Relaxed structures: Na2SrPbCl6

In Na2SrPbCl6, every Cl atom was replaced by Br or I. Each began in the structure of Na2SrPbCl6, and the atoms and the lattice relaxed within its symmetry.

Na2SrPbCl6 (R3), relaxed in WC (SIESTA):
{"group": "R3", "cell": {"a": 7.245, "c": 18.879}, "sites": [["Cl", "9b", 0.0441, 0.6796, 0.0672], ["Cl", "9b", 0.0462, 0.3642, 0.5672], ["Na", "3a", 0, 0, 0.0016], ["Na", "3a", 0, 0, 0.5026], ["Pb", "3a", 0, 0, 0.2967], ["Sr", "3a", 0, 0, 0.7956]]}

Na2SrPbBr6 (R3), relaxed in WC (SIESTA):
{"group": "R3", "cell": {"a": 7.611, "c": 19.941}, "sites": [["Br", "9b", 0.0394, 0.3617, 0.5671], ["Br", "9b", 0.0411, 0.6797, 0.0672], ["Na", "3a", 0, 0, 0.5007], ["Na", "3a", 0, 0, 0.9998], ["Pb", "3a", 0, 0, 0.2989], ["Sr", "3a", 0, 0, 0.7972]]}

Na2SrPbI6 (R3), relaxed in WC (SIESTA):
{"group": "R3", "cell": {"a": 8.114, "c": 21.596}, "sites": [["I", "9b", 0.0282, 0.3562, 0.567], ["I", "9b", 0.0353, 0.6806, 0.0672], ["Na", "3a", 0, 0, 0.4976], ["Na", "3a", 0, 0, 0.9952], ["Pb", "3a", 0, 0, 0.3034], ["Sr", "3a", 0, 0, 0.8007]]}

Na2SrPbBr6 (R3), held on the lattice of Na2SrPbCl6, relaxed in r2SCAN (our DFT code):
{"group": "R3", "cell": {"a": 7.204, "c": 19.076}, "sites": [["Br", "9b", 0.0462, 0.3403, 0.5703], ["Br", "9b", 0.0463, 0.7054, 0.07], ["Na", "3a", 0, 0, 0.4934], ["Na", "3a", 0, 0, 0.9935], ["Pb", "3a", 0, 0, 0.2963], ["Sr", "3a", 0, 0, 0.7955]]}

Na2SrPbBr6 (R3), held on the lattice of Na2SrPbCl6, relaxed in PBEsol (our DFT code):
{"group": "R3", "cell": {"a": 7.171, "c": 18.964}, "sites": [["Br", "9b", 0.045, 0.3436, 0.5696], ["Br", "9b", 0.0459, 0.7037, 0.07], ["Na", "3a", 0, 0, 0.4944], ["Na", "3a", 0, 0, 0.9938], ["Pb", "3a", 0, 0, 0.2972], ["Sr", "3a", 0, 0, 0.7952]]}

Na2SrPbBr6 (R3), held on the lattice of Na2SrPbCl6, relaxed in WC (SIESTA):
{"group": "R3", "cell": {"a": 7.245, "c": 18.876}, "sites": [["Br", "9b", 0.0493, 0.3474, 0.5695], ["Br", "9b", 0.0505, 0.7063, 0.0708], ["Na", "3a", 0, 0, 0.4966], ["Na", "3a", 0, 0, 0.9952], ["Pb", "3a", 0, 0, 0.2951], ["Sr", "3a", 0, 0, 0.7918]]}
